Relaxed structures: FeAl2

The amount of Ag in FeAl2 was varied, by putting it in place of one Fe atom in cells of 27 and 15 atoms. In each cell the atoms and the lattice relaxed.

FeAl2 (I4/mmm), relaxed in PBE (GPAW):
{"group": "I4/mmm", "cell": {"a": 3.013, "c": 8.505}, "sites": [["Al", "4e", 0, 0, 0.3462], ["Fe", "2a", 0, 0, 0]]}

Ag substituting for Fe in FeAl2 (I4/mmm), 11.1% Ag, spin-polarized, relaxed in PBEsol (VASP):
{"group": "I4/mmm", "cell": {"a": 9.085, "c": 8.413}, "sites": [["Ag", "2a", 0, 0, 0], ["Al", "4e", 0, 0, 0.3494], ["Al", "16m", 0.1725, 0.1725, 0.1552], ["Al", "16n", 0, 0.3338, 0.3457], ["Fe", "8h", 0.1652, 0.1652, 0.5], ["Fe", "8i", 0, 0.3351, 0]]}

Ag substituting for Fe in FeAl2 (I4/mmm), 20% Ag, spin-polarized, relaxed in PBEsol (VASP):
{"group": "I4/m", "cell": {"a": 6.889, "c": 8.328}, "sites": [["Ag", "2a", 0, 0, 0], ["Al", "4e", 0, 0, 0.3477], ["Al", "16i", 0.1102, 0.3134, 0.1568], ["Fe", "8h", 0.0992, 0.2988, 0.5]]}

Ag substituting for Fe in FeAl2 (I4/mmm), 20% Ag, spin-polarized, relaxed in PBE (GPAW) (doubtful):
{"group": "I4/m", "cell": {"a": 7.006, "c": 8.361}, "sites": [["Ag", "2a", 0, 0, 0], ["Al", "4e", 0, 0, 0.3471], ["Al", "16i", 0.1116, 0.3157, 0.1581], ["Fe", "8h", 0.1041, 0.3012, 0.5]]}

Ag substituting for Fe in FeAl2 (I4/mmm), 20% Ag, spin-polarized, relaxed in r2SCAN (VASP) (doubtful):
{"group": "I4/m", "cell": {"a": 6.923, "c": 8.33}, "sites": [["Ag", "2a", 0, 0, 0], ["Al", "4e", 0, 0, 0.3478], ["Al", "16i", 0.112, 0.3168, 0.1574], ["Fe", "8h", 0.1065, 0.3025, 0.5]]}
